Crystal record: Fe3Pt4Cu (P4/mmm)

The starting structure is a calculated one, made by putting other elements into a structure from the Materials Project or the Crystallography Open Database and relaxing it with the learned potential PET-OMat.

Our DFT code relaxed the cell in PBEsol, with our DFT code's soft PAW datasets, plane waves to 420 eV, Gaussian smearing of 0.1 eV. That geometry also served for r2SCAN (VASP) and rMS-RPBEl (VASP). A copy was also relaxed with the machine-learned potential SevenNet-l3i5.

Computing times, on virtual CPUs of a shared AMD EPYC server
Method | k-points | One run
PBEsol (our DFT code) | 13×13×3 | 66 s on 1 CPU
r2SCAN (VASP) | 13×13×3 | not given
rMS-RPBEl (VASP) | 13×13×3 | not given
HSE06 (our DFT code) | 12×12×3 | 58 s on 16 CPUs
SevenNet-l3i5 | n/a | under 1 s on 1 CPU
PBEsol+DMFT (w2dynamics) | 14×14×2 | not given
One run is the wall time to compute the 8-atom cell from scratch, at fixed geometry with those k-points, plus any analysis of its bands, orbitals and charges, which differs between methods. DMFT's k-points and times are for primitive cells, which can have fewer atoms, and one run covers its bands and all the iterations of its loop.

rMS-RPBEl is a regularised meta-GGA “made simple”, meant for molecules on metals. The density of states is a broadened average over interpolated bands, and can be 20% or more from the value at the Fermi level itself. Bulk Fe3Pt4Cu was computed with parallel spins. At its relaxed geometry under PBEsol, the lower of two antiparallel starts ends within 15 meV per magnetic atom, so the true order is left open.

Tetragonal, P4/mmm (No. 123), with a = 2.702 Å, c = 14.648 Å
Fe 1a (0, 0, 0), 2g (0, 0, 0.2523)
Cu 1b (0, 0, 1/2)
Pt 2h (1/2, 1/2, 0.1261), 2h (1/2, 1/2, 0.3747)

Property | Method and value
Formation energy (eV/atom) | PBEsol gives −0.198, SevenNet-l3i5 gives −0.216
Bulk modulus (GPa) | PBEsol gives 229, SevenNet-l3i5 gives 219
Density of states within 0.4 eV of E_F (states/eV per atom) | PBEsol gives 0.78, r2SCAN gives 0.58, rMS-RPBEl gives 0.65
Shear modulus (GPa) | PBEsol gives 101, SevenNet-l3i5 gives 50

The hybrid HSE06 in our DFT code disagrees on the formation energy, giving −0.464 eV/atom.

At 0 K, PBEsol finds no imaginary vibration at the zone centre.